Relaxed structures: Ga2SSe2

In Ga2SSe2 at 3 GPa, every Ga atom was replaced by Al or Sb. Each began in the structure of Ga2SSe2, and the atoms and the lattice relaxed at 3 GPa within its symmetry.

Ga2SSe2 (P3m1), at 3 GPa, relaxed in PBE+D3(BJ) (GPAW):
{"group": "P3m1", "cell": {"a": 3.617, "c": 8.636}, "sites": [["Ga", "1a", 0, 0, 0.1988], ["Ga", "1b", "1/3", "2/3", 0.7936], ["S", "1a", 0, 0, 0.6626], ["Se", "1b", "1/3", "2/3", 0.3488], ["Se", "1c", "2/3", "1/3", 0.9963]]}

Ga2SSe2 (P3m1), at 3 GPa, relaxed in vdW-DF-cx (SIESTA):
{"group": "P3m1", "cell": {"a": 3.647, "c": 8.739}, "sites": [["Ga", "1b", "1/3", "2/3", 0.8007], ["Ga", "1c", "2/3", "1/3", 0.207], ["S", "1b", "1/3", "2/3", 0.3368], ["Se", "1a", 0, 0, 0.0036], ["Se", "1c", "2/3", "1/3", 0.6519]]}

Al2SSe2 (P3m1), at 3 GPa, relaxed in vdW-DF-cx (SIESTA):
{"group": "P3m1", "cell": {"a": 3.587, "c": 8.82}, "sites": [["Al", "1a", 0, 0, 0.1963], ["Al", "1b", "1/3", "2/3", 0.7954], ["S", "1a", 0, 0, 0.6714], ["Se", "1b", "1/3", "2/3", 0.3405], ["Se", "1c", "2/3", "1/3", 0.9964]]}

Sb2SSe2 (P3m1), at 3 GPa, relaxed in vdW-DF-cx (SIESTA):
{"group": "P3m1", "cell": {"a": 3.952, "c": 9.357}, "sites": [["S", "1b", "1/3", "2/3", 0.3595], ["Sb", "1b", "1/3", "2/3", 0.8006], ["Sb", "1c", "2/3", "1/3", 0.2063], ["Se", "1a", 0, 0, 0.0049], ["Se", "1c", "2/3", "1/3", 0.6286]]}
